Orthorhombic RbKCu2O4 from first principles

The starting structure is that of RbCuO2 (Cmcm), with half of the Rb replaced by K in one ordered arrangement.

The geometry is from PBEsol (Quantum ESPRESSO, 45 Ry cutoff) under symmetry constraints. Values from the machine-learned potential MACE-MPA-0+D3(BJ) follow a separate relaxation.

Computing times, on virtual CPUs of a shared server
Method | k-points | One run
PBEsol (Quantum ESPRESSO) | 4×6×6 | 2 min on 4 CPUs
MACE-MPA-0+D3(BJ) | n/a | under 1 s on 1 CPU
One run is the wall time to compute the 8-atom cell from scratch, at fixed geometry with those k-points, plus any analysis of its bands, orbitals and charges, which differs between methods.

{"space_group": "Amm2 (No. 38)", "abc_angstrom": [5.414, 4.658, 11.593], "angles": [90, 90, 90], "sites": [["O", "4c", 0.2466, 0, 0.1054], ["O", "4c", 0.2554, 0, 0.8951], ["K", "2b", 0.5, 0, 0.3055], ["Cu", "2b", 0.5, 0, 0.0026], ["Cu", "2a", 0, 0, 0.9979], ["Rb", "2a", 0, 0, 0.693]]}

Rb has 6 O at 2.72 to 2.87 Å; K has 6 O at 2.70 to 2.87 Å; Cu has 4 O at 1.82 to 1.83 Å.

Property | Method and value
Band gap (eV) | PBEsol gives 0.93
Formation energy (eV/atom) | PBEsol gives −1.057, MACE-MPA-0+D3(BJ) gives −1.132
Volume per atom (Å³) | PBEsol gives 18.27, MACE-MPA-0+D3(BJ) gives 18.10
Bulk modulus (GPa) | PBEsol gives 37, MACE-MPA-0+D3(BJ) gives 39
Harmonic-mean electron mass (m_e) | PBEsol gives 1.335
Shear modulus (GPa) | PBEsol gives 16, MACE-MPA-0+D3(BJ) gives 17

In PBEsol the gap is indirect; the valence edge is mainly O p and Cu d; the conduction edge is mainly O p and Cu d. In VASP, PBEsol gives a band gap of 0.81 eV.

At 0 K, PBEsol finds no imaginary vibration at the zone centre.